Relaxed structures: SrNiTeO6

One point defect at a time was put into SrNiTeO6: Sr interstitial; H interstitial. The perfect cell has 27 atoms. Its lattice was held, and the atoms relaxed.

SrNiTeO6 (P312), relaxed in PBEsol:
{"group": "P312", "cell": {"a": 5.019, "c": 5.42}, "sites": [["Ni", "1d", "1/3", "2/3", 0.5], ["O", "6l", 0.0101, 0.382, 0.698], ["Sr", "1a", 0, 0, 0], ["Te", "1f", "2/3", "1/3", 0.5]]}

A neutral Sr interstitial in SrNiTeO6 (P312), 27-atom cell, spin-polarized, relaxed in PBEsol:
28
Lattice="5.0187 0 5.42 -2.5093 4.3463 5.42 -2.5093 -4.3463 5.42" pbc="T T T"
O -0.823 -1.587 3.621
O -1.083 1.734 3.945
O 1.966 -0.113 4
Sr 0.033 0.352 5.423
O -1.992 -0.009 6.722
O -1.439 2.779 6.921
O 3.047 -0.029 7.003
O 1.028 1.759 6.984
O 0.85 -1.605 7.208
O -1.559 -2.874 7.253
Te -2.496 1.431 7.828
Ni 2.535 -1.454 8.108
Te 2.527 1.422 8.138
Ni 0.013 2.858 8.128
Ni -2.477 -1.505 8.162
Te 0.027 -2.922 8.426
O -3.22 0.034 9.01
O -0.908 1.463 8.998
O 1.947 -0.097 9.167
O 1.434 2.568 9.238
O 1.627 -2.643 9.424
O -1.036 -1.632 9.389
Sr -2.49 1.382 10.837
Sr 2.188 4.098 10.806
Sr 0.406 -0.245 10.881
O 0.87 1.739 12.3
O 1.085 -1.752 12.483
O -1.736 0.021 12.676

A neutral H interstitial in SrNiTeO6 (P312), 27-atom cell, spin-polarized, relaxed in PBEsol:
28
Lattice="5.0187 0 5.42 -2.5093 4.3463 5.42 -2.5093 -4.3463 5.42" pbc="T T T"
O -0.982 -1.512 3.769
O 1.883 0.001 3.769
O -0.949 1.648 3.808
Sr -0.042 0.033 5.46
Sr 4.809 0.087 5.471
O -1.504 -2.667 6.918
O -1.526 2.815 7.046
O 0.991 -1.581 7.058
O -1.978 0.042 7.107
O 3.063 -0.023 7.075
O 0.88 1.676 7.086
Te -0.024 -2.861 8.094
Ni -2.546 -1.483 8.131
Ni 2.483 -1.42 8.149
Te -2.494 1.56 8.138
Ni 0.004 2.944 8.133
Te 2.477 1.467 8.162
O 1.571 -2.654 9.201
O -1.008 -1.601 9.199
O 1.856 -0.028 9.217
O -0.919 1.709 9.238
O 1.509 2.767 9.221
O -3.162 0.115 9.443
H -2.577 0.073 10.235
Sr 0.12 -0.019 10.878
O 0.963 -1.637 12.488
O -1.85 -0.03 12.461
O 0.882 1.657 12.548
